Relaxed structures: HfZrC2

The Zr and Hf atoms of HfZrC2 were arranged in different patterns on the sites that they share. All patterns used one cell of 16 atoms with 8 of these sites, and the atoms and the lattice relaxed.

HfZrC2 (P63/mmc), relaxed in SOGGA (VASP):
{"group": "P6_3/mmc", "cell": {"a": 3.284, "c": 10.613}, "sites": [["C", "4f", "1/3", "2/3", 0.1217], ["Hf", "2a", 0, 0, 0], ["Zr", "2d", "1/3", "2/3", 0.75]]}

HfZrC2 (P3m1), relaxed in r2SCAN (VASP):
{"group": "P3m1", "cell": {"a": 3.31, "c": 21.506}, "sites": [["C", "1b", "1/3", "2/3", 0.3141], ["C", "1b", "1/3", "2/3", 0.4387], ["C", "1b", "1/3", "2/3", 0.8101], ["C", "1b", "1/3", "2/3", 0.9351], ["C", "1c", "2/3", "1/3", 0.0603], ["C", "1c", "2/3", "1/3", 0.1889], ["C", "1c", "2/3", "1/3", 0.564], ["C", "1c", "2/3", "1/3", 0.6889], ["Hf", "1a", 0, 0, 0.7496], ["Hf", "1b", "1/3", "2/3", 0.6261], ["Hf", "1c", "2/3", "1/3", 0.3762], ["Hf", "1c", "2/3", "1/3", 0.8731], ["Zr", "1a", 0, 0, 0.2511], ["Zr", "1a", 0, 0, 0.5011], ["Zr", "1a", 0, 0, 0.9982], ["Zr", "1b", "1/3", "2/3", 0.1246]]}

HfZrC2 (P3m1), relaxed in PBEsol (VASP):
{"group": "P3m1", "cell": {"a": 3.293, "c": 21.239}, "sites": [["C", "1b", "1/3", "2/3", 0.314], ["C", "1b", "1/3", "2/3", 0.4384], ["C", "1b", "1/3", "2/3", 0.8105], ["C", "1b", "1/3", "2/3", 0.9353], ["C", "1c", "2/3", "1/3", 0.0607], ["C", "1c", "2/3", "1/3", 0.1886], ["C", "1c", "2/3", "1/3", 0.5639], ["C", "1c", "2/3", "1/3", 0.6886], ["Hf", "1a", 0, 0, 0.7496], ["Hf", "1b", "1/3", "2/3", 0.626], ["Hf", "1c", "2/3", "1/3", 0.3761], ["Hf", "1c", "2/3", "1/3", 0.8733], ["Zr", "1a", 0, 0, 0.251], ["Zr", "1a", 0, 0, 0.501], ["Zr", "1a", 0, 0, 0.9983], ["Zr", "1b", "1/3", "2/3", 0.1247]]}

HfZrC2 (P3m1), relaxed in SOGGA (VASP):
{"group": "P3m1", "cell": {"a": 3.288, "c": 21.172}, "sites": [["C", "1b", "1/3", "2/3", 0.314], ["C", "1b", "1/3", "2/3", 0.4384], ["C", "1b", "1/3", "2/3", 0.8106], ["C", "1b", "1/3", "2/3", 0.9353], ["C", "1c", "2/3", "1/3", 0.0608], ["C", "1c", "2/3", "1/3", 0.1886], ["C", "1c", "2/3", "1/3", 0.5639], ["C", "1c", "2/3", "1/3", 0.6885], ["Hf", "1a", 0, 0, 0.7496], ["Hf", "1b", "1/3", "2/3", 0.626], ["Hf", "1c", "2/3", "1/3", 0.3761], ["Hf", "1c", "2/3", "1/3", 0.8733], ["Zr", "1a", 0, 0, 0.251], ["Zr", "1a", 0, 0, 0.501], ["Zr", "1a", 0, 0, 0.9983], ["Zr", "1b", "1/3", "2/3", 0.1247]]}

HfZrC2 (P-3m1), relaxed in r2SCAN (VASP):
{"group": "P-3m1", "cell": {"a": 3.309, "c": 21.522}, "sites": [["C", "2d", "1/3", "2/3", 0.0605], ["C", "2d", "1/3", "2/3", 0.1893], ["C", "2d", "1/3", "2/3", 0.5606], ["C", "2d", "1/3", "2/3", 0.6855], ["Hf", "1a", 0, 0, 0], ["Hf", "1b", 0, 0, 0.5], ["Hf", "2d", "1/3", "2/3", 0.3765], ["Zr", "2c", 0, 0, 0.2515], ["Zr", "2d", "1/3", "2/3", 0.875]]}

HfZrC2 (P-3m1), relaxed in PBEsol (VASP):
{"group": "P-3m1", "cell": {"a": 3.292, "c": 21.258}, "sites": [["C", "2d", "1/3", "2/3", 0.0608], ["C", "2d", "1/3", "2/3", 0.1891], ["C", "2d", "1/3", "2/3", 0.5609], ["C", "2d", "1/3", "2/3", 0.6856], ["Hf", "1a", 0, 0, 0], ["Hf", "1b", 0, 0, 0.5], ["Hf", "2d", "1/3", "2/3", 0.3764], ["Zr", "2c", 0, 0, 0.2514], ["Zr", "2d", "1/3", "2/3", 0.875]]}

HfZrC2 (P-3m1), relaxed in SOGGA (VASP):
{"group": "P-3m1", "cell": {"a": 3.286, "c": 21.192}, "sites": [["C", "2d", "1/3", "2/3", 0.0609], ["C", "2d", "1/3", "2/3", 0.189], ["C", "2d", "1/3", "2/3", 0.561], ["C", "2d", "1/3", "2/3", 0.6856], ["Hf", "1a", 0, 0, 0], ["Hf", "1b", 0, 0, 0.5], ["Hf", "2d", "1/3", "2/3", 0.3764], ["Zr", "2c", 0, 0, 0.2514], ["Zr", "2d", "1/3", "2/3", 0.8749]]}

HfZrC2 (P-6m2), relaxed in r2SCAN (VASP):
{"group": "P-6m2", "cell": {"a": 3.309, "c": 21.523}, "sites": [["C", "2g", 0, 0, 0.0626], ["C", "2g", 0, 0, 0.4377], ["C", "2h", "1/3", "2/3", 0.1838], ["C", "2h", "1/3", "2/3", 0.3125], ["Hf", "1c", "1/3", "2/3", 0], ["Hf", "1d", "1/3", "2/3", 0.5], ["Hf", "2i", "2/3", "1/3", 0.1236], ["Zr", "2g", 0, 0, 0.2485], ["Zr", "2i", "2/3", "1/3", 0.375]]}

HfZrC2 (P-6m2), relaxed in PBEsol (VASP):
{"group": "P-6m2", "cell": {"a": 3.292, "c": 21.258}, "sites": [["C", "2g", 0, 0, 0.0625], ["C", "2g", 0, 0, 0.4378], ["C", "2h", "1/3", "2/3", 0.1843], ["C", "2h", "1/3", "2/3", 0.3125], ["Hf", "1c", "1/3", "2/3", 0], ["Hf", "1d", "1/3", "2/3", 0.5], ["Hf", "2i", "2/3", "1/3", 0.1237], ["Zr", "2g", 0, 0, 0.2487], ["Zr", "2i", "2/3", "1/3", 0.375]]}

HfZrC2 (P-6m2), relaxed in SOGGA (VASP):
{"group": "P-6m2", "cell": {"a": 3.286, "c": 21.192}, "sites": [["C", "2g", 0, 0, 0.0625], ["C", "2g", 0, 0, 0.4378], ["C", "2h", "1/3", "2/3", 0.1844], ["C", "2h", "1/3", "2/3", 0.3125], ["Hf", "1c", "1/3", "2/3", 0], ["Hf", "1d", "1/3", "2/3", 0.5], ["Hf", "2i", "2/3", "1/3", 0.1237], ["Zr", "2g", 0, 0, 0.2487], ["Zr", "2i", "2/3", "1/3", 0.375]]}
